Relaxed structures: WSeTe

A uniaxial stress strained a sheet of WSeTe along a shortest lattice vector. Positive strain is tensile. The atoms and the rest of the lattice relaxed, so that the only stress is the imposed one.

A sheet of WSeTe, relaxed in PBE (Quantum ESPRESSO):
6
Lattice="3.361 0 0 0 6.2846 0 0 0 16.7524" pbc="T T F"
Se 2.521 0.499 6.489
Te 0.84 3.568 6.827
W 0.84 1.108 8.276
W 2.521 5.177 8.477
Te 2.521 2.717 9.926
Se 0.84 5.785 10.263

A sheet of WSeTe, +1.5% uniaxial strain along a shortest lattice vector, relaxed in PBE (Quantum ESPRESSO):
6
Lattice="3.4116 0 0 0 6.2555 0 0 0 16.7524" pbc="T T F"
Se 2.559 0.503 6.495
Te 0.853 3.566 6.84
W 0.853 1.102 8.27
W 2.559 5.154 8.483
Te 2.559 2.689 9.913
Se 0.853 5.753 10.257

A sheet of WSeTe, +3% uniaxial strain along a shortest lattice vector, relaxed in PBE (Quantum ESPRESSO):
6
Lattice="3.4621 0 0 0 6.2287 0 0 0 16.7524" pbc="T T F"
Se 2.597 0.507 6.502
Te 0.866 3.565 6.851
W 0.866 1.097 8.264
W 2.597 5.132 8.488
Te 2.597 2.663 9.901
Se 0.866 5.722 10.251

A sheet of WSeTe, +6% uniaxial strain along a shortest lattice vector, relaxed in PBE (Quantum ESPRESSO):
6
Lattice="3.5629 0 0 0 6.1798 0 0 0 16.7524" pbc="T T F"
Se 2.672 0.519 6.516
Te 0.891 3.561 6.869
W 0.891 1.084 8.255
W 2.672 5.095 8.498
Te 2.672 2.618 9.883
Se 0.891 5.66 10.237

A sheet of WSeTe, +6% uniaxial strain along a shortest lattice vector, other dimensions held, relaxed in PBE (Quantum ESPRESSO):
6
Lattice="3.5629 0 0 0 6.2844 0 0 0 16.7524" pbc="T T F"
Se 2.672 0.523 6.524
Te 0.891 3.614 6.884
W 0.891 1.1 8.257
W 2.672 5.185 8.495
Te 2.672 2.671 9.868
Se 0.891 5.761 10.228
